Computed properties of GaLuO3 (R32)

GaLuO3 was modelled from GaAlO3 (R32; itself made from Al2O3 by substitution) by replacing Al by Lu.

VASP relaxed the cell in PBE, with PBE PAW potentials (O, Ga_d, Lu), a 520 eV cutoff, Gaussian smearing of 0.02 eV. That geometry also served for the hybrid r2SCANh (VASP) and r2SCAN (GPAW). A copy was also relaxed with the machine-learned potential MACE-MPA-0+D3(BJ).

Computing times, on virtual CPUs of a shared server
Method | k-points | One run
PBE (VASP) | 6×6×6 | not given
r2SCAN (GPAW) | 6×6×6 | 8.1 min on 8 CPUs
r2SCANh (VASP) | 3×3×3 | not given
MACE-MPA-0+D3(BJ) | n/a | under 1 s on 1 CPU
One run is the wall time to compute the 10-atom cell from scratch, at fixed geometry with those k-points, plus any analysis of its bands, orbitals and charges, which differs between methods.

The r2SCANh k-mesh misses a band edge, which was reached by a step of 0.08 eV along the PBE bands.

Trigonal, R32 (No. 155, hexagonal axes), with a = 5.390 Å, c = 14.424 Å
O 9d (0, 0.7226, 0), 9e (0, 0.3254, 1/2)
Lu 6c (0, 0, 0.3922)
Ga 6c (0, 0, 0.1039)

Lu has 6 O at 2.14 to 2.34 Å; Ga has 6 O at 2.03 to 2.12 Å.

Property | Method and value
Band gap (eV) | PBE gives 2.75, r2SCANh gives 4.33, r2SCAN gives 3.32
Formation energy (eV/atom) | PBE gives −2.564, MACE-MPA-0+D3(BJ) gives −2.922
Volume per atom (Å³) | PBE gives 12.10, MACE-MPA-0+D3(BJ) gives 11.61
Bulk modulus (GPa) | MACE-MPA-0+D3(BJ) gives 185
Harmonic-mean electron mass (m_e) | PBE gives 0.304, r2SCAN gives 0.323
Harmonic-mean hole mass (m_e) | PBE gives 2.02, r2SCAN gives 1.98
Highest TO phonon at Γ (cm⁻¹) | PBE gives 603, MACE-MPA-0+D3(BJ) gives 627

In PBE the gap is indirect; the valence edge is mainly O p; the conduction edge is mainly Ga s and O s.

At 0 K, PBE finds no imaginary vibration at the zone centre.